Relaxed structures: YIrSn

Films of YIrSn with (001) faces were cut to different thicknesses. Each has the bulk's composition, and bare surfaces. The in-plane lattice was held at the bulk's, and all atoms relaxed.

YIrSn (Pnma), relaxed in r2SCAN:
{"group": "Pnma", "cell": {"a": 6.987, "b": 4.555, "c": 7.993}, "sites": [["Ir", "4c", 0.2302, 0.75, 0.602], ["Sn", "4c", 0.1658, 0.25, 0.4258], ["Y", "4c", 0.0199, 0.25, 0.8107]]}

YIrSn (Pnma), relaxed in PBEsol:
{"group": "Pnma", "cell": {"a": 6.89, "b": 4.527, "c": 7.964}, "sites": [["Ir", "4c", 0.2327, 0.75, 0.6023], ["Sn", "4c", 0.1659, 0.25, 0.4263], ["Y", "4c", 0.0199, 0.25, 0.8105]]}

The (001) surface of YIrSn (Pnma), 4.0 Å film, relaxed in r2SCAN:
6
Lattice="6.9835 0 0 0 4.5544 0 0 0 16.001" pbc="T T F"
Sn 2.808 3.416 6.656
Y 6.28 1.139 6.933
Ir 1.947 1.139 7.846
Ir 5.036 3.416 8.155
Y 0.704 3.416 9.068
Sn 4.175 1.139 9.345

The (001) surface of YIrSn (Pnma), 4.0 Å film, relaxed in PBEsol:
6
Lattice="6.8875 0 0 0 4.5256 0 0 0 16.001" pbc="T T F"
Sn 2.764 3.394 6.644
Y 6.19 1.131 6.938
Ir 1.913 1.131 7.847
Ir 4.975 3.394 8.154
Y 0.697 3.394 9.063
Sn 4.123 1.131 9.357

The (001) surface of YIrSn (Pnma), 8.0 Å film, relaxed in r2SCAN:
12
Lattice="6.9835 0 0 0 4.5544 0 0 0 19.9808" pbc="T T F"
Y 0.14 1.139 6.721
Sn 2.441 3.416 7.298
Ir 5.253 3.416 7.289
Sn 4.493 1.139 8.454
Ir 1.807 1.139 8.911
Y 6.816 3.416 9.481
Y 3.324 3.416 10.499
Ir 5.299 1.139 11.07
Sn 1.001 1.139 11.527
Ir 1.761 3.416 12.692
Sn 5.933 3.416 12.683
Y 3.632 1.139 13.26

The (001) surface of YIrSn (Pnma), 8.0 Å film, relaxed in PBEsol:
12
Lattice="6.8875 0 0 0 4.5256 0 0 0 19.9808" pbc="T T F"
Y 0.134 1.131 6.73
Sn 2.403 3.394 7.301
Ir 5.198 3.394 7.284
Sn 4.436 1.131 8.459
Ir 1.773 1.131 8.919
Y 6.718 3.394 9.485
Y 3.275 3.394 10.495
Ir 5.217 1.131 11.062
Sn 0.993 1.131 11.522
Ir 1.754 3.394 12.697
Sn 5.847 3.394 12.68
Y 3.577 1.131 13.251

The (001) surface of YIrSn (Pnma), 11.9 Å film, relaxed in r2SCAN:
18
Lattice="6.9835 0 0 0 4.5544 0 0 0 23.9606" pbc="T T F"
Y 0.302 1.139 6.709
Sn 2.601 3.416 7.288
Ir 5.41 3.416 7.283
Sn 4.662 1.139 8.469
Ir 1.985 1.139 8.874
Y 6.946 3.416 9.47
Y 3.371 3.416 10.507
Ir 5.357 1.139 11.103
Sn 1.132 1.139 11.434
Sn 5.851 3.416 12.527
Ir 1.627 3.416 12.858
Y 3.613 1.139 13.454
Y 0.038 1.139 14.49
Ir 4.998 3.416 15.086
Sn 2.321 3.416 15.491
Ir 1.574 1.139 16.678
Sn 4.383 1.139 16.672
Y 6.682 3.416 17.251

The (001) surface of YIrSn (Pnma), 11.9 Å film, relaxed in PBEsol:
18
Lattice="6.8875 0 0 0 4.5256 0 0 0 23.9606" pbc="T T F"
Y 0.267 1.131 6.727
Sn 2.54 3.394 7.299
Ir 5.33 3.394 7.288
Sn 4.579 1.131 8.481
Ir 1.924 1.131 8.89
Y 6.834 3.394 9.48
Y 3.31 3.394 10.514
Ir 5.266 1.131 11.099
Sn 1.115 1.131 11.444
Sn 5.773 3.394 12.516
Ir 1.622 3.394 12.861
Y 3.578 1.131 13.447
Y 0.053 1.131 14.48
Ir 4.964 3.394 15.071
Sn 2.309 3.394 15.48
Ir 1.557 1.131 16.672
Sn 4.347 1.131 16.662
Y 6.621 3.394 17.233

The (001) surface of YIrSn (Pnma), 15.9 Å film, relaxed in r2SCAN:
24
Lattice="6.9835 0 0 0 4.5544 0 0 0 27.9404" pbc="T T F"
Y 0.21 1.139 6.698
Sn 2.514 3.416 7.274
Ir 5.325 3.416 7.284
Sn 4.581 1.139 8.467
Ir 1.905 1.139 8.852
Y 6.862 3.416 9.471
Y 3.294 3.416 10.495
Ir 5.278 1.139 11.102
Sn 1.059 1.139 11.408
Sn 5.773 3.416 12.531
Ir 1.536 3.416 12.829
Y 3.564 1.139 13.455
Y 0.072 1.139 14.486
Ir 5.028 3.416 15.112
Sn 2.282 3.416 15.41
Sn 4.55 1.139 16.532
Ir 1.786 1.139 16.838
Y 6.786 3.416 17.446
Y 3.37 3.416 18.469
Ir 5.397 1.139 19.088
Sn 1.089 1.139 19.474
Ir 1.833 3.416 20.657
Sn 6.006 3.416 20.666
Y 3.701 1.139 21.242

The (001) surface of YIrSn (Pnma), 15.9 Å film, relaxed in PBEsol:
24
Lattice="6.8875 0 0 0 4.5256 0 0 0 27.9404" pbc="T T F"
Y 0.189 1.131 6.724
Sn 2.468 3.394 7.291
Ir 5.258 3.394 7.299
Sn 4.511 1.131 8.488
Ir 1.855 1.131 8.876
Y 6.766 3.394 9.49
Y 3.246 3.394 10.507
Ir 5.201 1.131 11.108
Sn 1.052 1.131 11.427
Sn 5.704 3.394 12.531
Ir 1.546 3.394 12.837
Y 3.53 1.131 13.453
Y 0.086 1.131 14.487
Ir 4.989 3.394 15.103
Sn 2.26 3.394 15.41
Sn 4.496 1.131 16.513
Ir 1.757 1.131 16.832
Y 6.69 3.394 17.434
Y 3.322 3.394 18.45
Ir 5.298 1.131 19.065
Sn 1.067 1.131 19.452
Ir 1.815 3.394 20.641
Sn 5.912 3.394 20.65
Y 3.633 1.131 21.216
